Relaxed structures: HfZrTi2O8

A uniaxial stress strained HfZrTi2O8 along [110]. Positive strain is tensile. The atoms and the rest of the lattice relaxed, so that the only stress is the imposed one.

HfZrTi2O8 (P422), -1.5% uniaxial strain along [110], relaxed in r2SCAN (VASP):
{"group": "C222", "cell": {"a": 7.062, "b": 7.233, "c": 4.885}, "sites": [["Hf", "2c", 0, 0.5, 0.5], ["O", "8l", 0.0552, 0.2514, 0.2551], ["O", "8l", 0.2483, 0.4448, 0.7451], ["Ti", "4k", 0.25, 0.25, 0.996], ["Zr", "2d", 0, 0, 0.5]]}

HfZrTi2O8 (P422), -1.5% uniaxial strain along [110], relaxed in PBEsol (VASP):
{"group": "C222", "cell": {"a": 7.031, "b": 7.203, "c": 4.871}, "sites": [["Hf", "2c", 0, 0.5, 0.5], ["O", "8l", 0.0547, 0.2513, 0.2552], ["O", "8l", 0.2486, 0.4454, 0.7452], ["Ti", "4k", 0.25, 0.25, 0.9959], ["Zr", "2d", 0, 0, 0.5]]}

HfZrTi2O8 (P422), -3% uniaxial strain along [110], relaxed in r2SCAN (VASP):
{"group": "C222", "cell": {"a": 6.954, "b": 7.301, "c": 4.894}, "sites": [["Hf", "2d", 0, 0, 0.5], ["O", "8l", 0.0546, 0.2487, 0.7453], ["O", "8l", 0.2483, 0.0545, 0.2543], ["Ti", "4k", 0.25, 0.25, 0.0083], ["Zr", "2c", 0, 0.5, 0.5]]}

HfZrTi2O8 (P422), -3% uniaxial strain along [110], relaxed in PBEsol (VASP):
{"group": "C222", "cell": {"a": 6.924, "b": 7.27, "c": 4.88}, "sites": [["Hf", "2c", 0, 0.5, 0.5], ["O", "8l", 0.0541, 0.2513, 0.255], ["O", "8l", 0.2486, 0.4461, 0.746], ["Ti", "4k", 0.25, 0.25, 0.9915], ["Zr", "2d", 0, 0, 0.5]]}

HfZrTi2O8 (P422), -4.5% uniaxial strain along [110], relaxed in r2SCAN (VASP):
{"group": "C222", "cell": {"a": 6.847, "b": 7.372, "c": 4.903}, "sites": [["Hf", "2c", 0, 0.5, 0.5], ["O", "8l", 0.0539, 0.2512, 0.2543], ["O", "8l", 0.2482, 0.4463, 0.7465], ["Ti", "4k", 0.25, 0.25, 0.9872], ["Zr", "2d", 0, 0, 0.5]]}

HfZrTi2O8 (P422), -4.5% uniaxial strain along [110], relaxed in PBEsol (VASP):
{"group": "C222", "cell": {"a": 6.817, "b": 7.339, "c": 4.89}, "sites": [["Hf", "2d", 0, 0, 0.5], ["O", "8l", 0.0534, 0.2488, 0.7454], ["O", "8l", 0.2486, 0.053, 0.2529], ["Ti", "4k", 0.25, 0.25, 0.0131], ["Zr", "2c", 0, 0.5, 0.5]]}

HfZrTi2O8 (P422), -4.5% uniaxial strain along [110], other dimensions held, relaxed in r2SCAN (VASP):
{"group": "C222", "cell": {"a": 6.847, "b": 7.169, "c": 4.876}, "sites": [["Hf", "2d", 0, 0, 0.5], ["O", "8l", 0.0519, 0.2487, 0.7459], ["O", "8l", 0.2484, 0.0514, 0.2522], ["Ti", "4k", 0.25, 0.25, 0.0079], ["Zr", "2c", 0, 0.5, 0.5]]}

HfZrTi2O8 (P422), -4.5% uniaxial strain along [110], other dimensions held, relaxed in PBEsol (VASP):
{"group": "C222", "cell": {"a": 6.817, "b": 7.138, "c": 4.861}, "sites": [["Hf", "2c", 0, 0.5, 0.5], ["O", "8l", 0.0513, 0.2512, 0.2542], ["O", "8l", 0.2487, 0.4494, 0.7484], ["Ti", "4k", 0.25, 0.25, 0.9919], ["Zr", "2d", 0, 0, 0.5]]}
